Relaxed structures: Mn2Al

Films of Mn2Al were cut with (110) or (101) faces. Each has the bulk's composition, and bare surfaces. Indices refer to the conventional cell of the ordered crystal (I4/mmm). On the cubic axes of the simpler crystal in which Al and Mn aren't told apart, (110) is of the type {110} and (101) is of the type {310}. The in-plane lattice was held at the bulk's, and all atoms relaxed.

The (110) surface of Mn2Al (I4/mmm), 9.7 Å film, relaxed in r2SCAN (our DFT code):
15
Lattice="4.8203 -0.018 0 -1.5821 3.5888 0 0 0 20.7995" pbc="T T F"
Al -0.791 1.794 6.249
Mn 1.54 0.679 6.575
Mn 1.698 2.892 6.575
Al 0 0 8.419
Mn 2.611 1.151 8.45
Mn 0.628 2.42 8.45
Mn 1.424 0.628 10.4
Al -0.791 1.794 10.4
Mn 1.815 2.943 10.4
Mn 2.611 1.151 12.349
Mn 0.628 2.42 12.349
Al 0 0 12.38
Mn 1.54 0.679 14.224
Mn 1.698 2.892 14.224
Al -0.791 1.794 14.551

The (110) surface of Mn2Al (I4/mmm), 9.7 Å film, relaxed in PBEsol (GPAW):
15
Lattice="4.8509 0.0047 0 -1.5753 3.5732 0 0 0 20.7995" pbc="T T F"
Al -0.788 1.787 6.242
Mn 1.553 0.685 6.589
Mn 1.723 2.893 6.589
Al 0 0 8.416
Mn 2.642 1.165 8.46
Mn 0.633 2.413 8.46
Mn 1.43 0.631 10.4
Al -0.788 1.787 10.4
Mn 1.845 2.947 10.4
Mn 2.642 1.165 12.34
Mn 0.633 2.413 12.34
Al 0 0 12.384
Mn 1.553 0.685 14.211
Mn 1.723 2.893 14.211
Al -0.788 1.787 14.557

The (101) surface of Mn2Al (I4/mmm), 10.5 Å film, relaxed in r2SCAN (our DFT code) (doubtful):
12
Lattice="2.7733 0 0 -1.3866 4.6166 0 0 0 22.5987" pbc="T T F"
Mn 0 3.313 6.67
Al 0 0.762 7.152
Mn 1.387 2.684 8.184
Mn 0 4.331 9.115
Al 0 1.609 9.984
Mn 1.387 3.538 10.825
Mn 1.387 0.551 11.774
Al 0 2.48 12.614
Mn 1.387 4.374 13.483
Mn 1.387 1.405 14.415
Al 0 3.327 15.447
Mn 0 0.776 15.928

The (101) surface of Mn2Al (I4/mmm), 10.5 Å film, relaxed in PBEsol (GPAW) (doubtful):
12
Lattice="2.7613 0 0 -1.3807 4.6503 0 0 0 22.5987" pbc="T T F"
Mn 0 3.404 6.679
Al 0 0.808 7.134
Mn 1.381 2.718 8.209
Mn 0 4.384 9.115
Al 0 1.629 9.986
Mn 1.381 3.564 10.831
Mn 1.381 0.554 11.768
Al 0 2.489 12.612
Mn 1.381 4.385 13.484
Mn 1.381 1.401 14.39
Al 0 3.31 15.465
Mn 0 0.715 15.919
